Relaxed structures: VCo2Sn

In VCo2Sn, every Co atom was replaced by Mn, Fe or Ni. Each began in the structure of VCo2Sn, and the atoms and the lattice relaxed within its symmetry.

VMn2Sn (Fm-3m), spin-polarized, relaxed in PBE (GPAW) (doubtful):
{"group": "Fm-3m", "cell": {"a": 6.025}, "sites": [["Mn", "8c", 0.25, 0.25, 0.25], ["Sn", "4b", 0, 0, 0.5], ["V", "4a", 0, 0, 0]]}

VFe2Sn (Fm-3m), spin-polarized, not the ground state, relaxed in PBE (GPAW) (doubtful):
{"group": "Fm-3m", "cell": {"a": 5.989}, "sites": [["Fe", "8c", 0.25, 0.25, 0.25], ["Sn", "4b", 0, 0, 0.5], ["V", "4a", 0, 0, 0]]}
